Relaxed structures: LaNi2AsN

Shear strain was applied to LaNi2AsN between [001] and [010]. The strain is the decrease of the right angle between them, in hundredths of a radian. Only the atoms relaxed in the strained cells.

LaNi2AsN (Cmcm), relaxed in r2SCAN (VASP):
{"group": "Cmcm", "cell": {"a": 3.7, "b": 11.385, "c": 6.918}, "sites": [["As", "4c", 0, 0.2681, 0.25], ["La", "4c", 0, 0.4617, 0.75], ["N", "4a", 0, 0, 0], ["Ni", "8f", 0, 0.1687, 0.5533]]}

LaNi2AsN (Cmcm), relaxed in PBEsol (VASP):
{"group": "Cmcm", "cell": {"a": 3.679, "b": 11.237, "c": 6.879}, "sites": [["As", "4c", 0, 0.2682, 0.25], ["La", "4c", 0, 0.4612, 0.75], ["N", "4a", 0, 0, 0], ["Ni", "8f", 0, 0.1677, 0.5533]]}

LaNi2AsN (Cmcm), relaxed in r2SCAN-L (VASP):
{"group": "Cmcm", "cell": {"a": 3.705, "b": 11.423, "c": 6.952}, "sites": [["As", "4c", 0, 0.2673, 0.25], ["La", "4c", 0, 0.4628, 0.75], ["N", "4a", 0, 0, 0], ["Ni", "8f", 0, 0.168, 0.553]]}

LaNi2AsN (Cmcm), +1.5% shear strain between [001] and [010], relaxed in r2SCAN (VASP):
{"group": "C2/m", "cell": {"a": 11.385, "b": 3.7, "c": 6.916, "beta": 90.86}, "sites": [["As", "4i", 0.2319, 0.5, 0.7498], ["La", "4i", 0.0383, 0.5, 0.2506], ["N", "2a", 0, 0, 0], ["N", "2c", 0, 0, 0.5], ["Ni", "4i", 0.1682, 0, 0.9468], ["Ni", "4i", 0.1691, 0, 0.5536]]}

LaNi2AsN (Cmcm), +1.5% shear strain between [001] and [010], relaxed in PBEsol (VASP):
{"group": "C2/m", "cell": {"a": 11.238, "b": 3.679, "c": 6.879, "beta": 90.86}, "sites": [["As", "4i", 0.2318, 0.5, 0.7498], ["La", "4i", 0.0388, 0.5, 0.2506], ["N", "2a", 0, 0, 0], ["N", "2c", 0, 0, 0.5], ["Ni", "4i", 0.1672, 0, 0.9467], ["Ni", "4i", 0.1681, 0, 0.5533]]}

LaNi2AsN (Cmcm), +3% shear strain between [001] and [010], relaxed in r2SCAN (VASP):
{"group": "C2/m", "cell": {"a": 11.386, "b": 3.7, "c": 6.916, "beta": 91.72}, "sites": [["As", "4i", 0.2319, 0.5, 0.7496], ["La", "4i", 0.0383, 0.5, 0.2512], ["N", "2a", 0, 0, 0], ["N", "2c", 0, 0, 0.5], ["Ni", "4i", 0.1679, 0, 0.9469], ["Ni", "4i", 0.1695, 0, 0.5539]]}

LaNi2AsN (Cmcm), +3% shear strain between [001] and [010], relaxed in PBEsol (VASP):
{"group": "C2/m", "cell": {"a": 11.239, "b": 3.679, "c": 6.88, "beta": 91.72}, "sites": [["As", "4i", 0.2318, 0.5, 0.7497], ["La", "4i", 0.0388, 0.5, 0.2512], ["N", "2a", 0, 0, 0], ["N", "2c", 0, 0, 0.5], ["Ni", "4i", 0.1668, 0, 0.9466], ["Ni", "4i", 0.1685, 0, 0.5533]]}

LaNi2AsN (Cmcm), +4.5% shear strain between [001] and [010], relaxed in r2SCAN (VASP):
{"group": "C2/m", "cell": {"a": 11.388, "b": 3.7, "c": 6.917, "beta": 92.58}, "sites": [["As", "4i", 0.2319, 0.5, 0.7494], ["La", "4i", 0.0383, 0.5, 0.2518], ["N", "2a", 0, 0, 0], ["N", "2c", 0, 0, 0.5], ["Ni", "4i", 0.1674, 0, 0.947], ["Ni", "4i", 0.1699, 0, 0.5543]]}

LaNi2AsN (Cmcm), +4.5% shear strain between [001] and [010], relaxed in PBEsol (VASP):
{"group": "C2/m", "cell": {"a": 11.24, "b": 3.679, "c": 6.881, "beta": 92.58}, "sites": [["As", "4i", 0.2318, 0.5, 0.7495], ["La", "4i", 0.0387, 0.5, 0.2518], ["N", "2a", 0, 0, 0], ["N", "2c", 0, 0, 0.5], ["Ni", "4i", 0.1664, 0, 0.9464], ["Ni", "4i", 0.169, 0, 0.5534]]}
